Computed properties of SrAu3Sn3 (Pmmn)

The starting structure is a calculated one from the Open Quantum Materials Database.

Method
Structure relaxed by r2SCAN in our DFT code. Relaxed separately: PBEsol (our DFT code) and the machine-learned potential SevenNet-0.

Computing times, on virtual CPUs of a shared AMD EPYC server
Method | k-points | One run
r2SCAN (our DFT code) | 7×4×3 | 2.1 min on 1 CPU
r2SCAN (VASP) | 7×4×3 | not given
PBEsol (our DFT code) | 7×4×3 | 75 s on 1 CPU
r2SCAN+SOC (our DFT code) | 7×4×3 | 1.8 min on 4 CPUs
HSE06 (our DFT code) | 7×4×3 | 96 s on 8 CPUs
HSEsol (our DFT code) | 7×4×3 | 98 s on 8 CPUs
SevenNet-0 | n/a | under 1 s on 1 CPU
One run is the wall time to compute the 14-atom cell from scratch, at fixed geometry with those k-points, plus any analysis of its bands, orbitals and charges, which differs between methods.

The density of states is a broadened average over interpolated bands, and can be 20% or more from the value at the Fermi level itself.

Structure
The crystal is orthorhombic (Pmmn). Its primitive cell in POSCAR format:
SrAu3Sn3
1.0
4.6765 0 0
0 7.5773 0
0 0 9.5381
Sr Sn Au
2 6 6
Direct
0 0 0.2167
0.5 0.5 0.7833
0 0.5 0.1159
0.5 0 0.8841
0 0.7911 0.6215
0.5 0.7089 0.3785
0 0.2089 0.6215
0.5 0.2911 0.3785
0 0.5 0.4234
0.5 0 0.5766
0 0.7781 0.9122
0.5 0.7219 0.0878
0 0.2219 0.9122
0.5 0.2781 0.0878

Properties
Property | r2SCAN | PBEsol | SevenNet-0
Formation energy (eV/atom) | −0.432 | −0.471 | −0.467
Volume per atom (Å³) | 24.14 | 23.51 | 25.19
Bulk modulus (GPa) | n/a | 70 | 56
Density of states within 0.4 eV of E_F (states/eV per atom) | 0.32 | 0.34 | n/a
Highest phonon at Γ (cm⁻¹) | n/a | 146 | 129

It has no band gap in r2SCAN. It has none in HSE06 or HSEsol either.

Stability
At 0 K, PBEsol finds no imaginary vibration at the zone centre.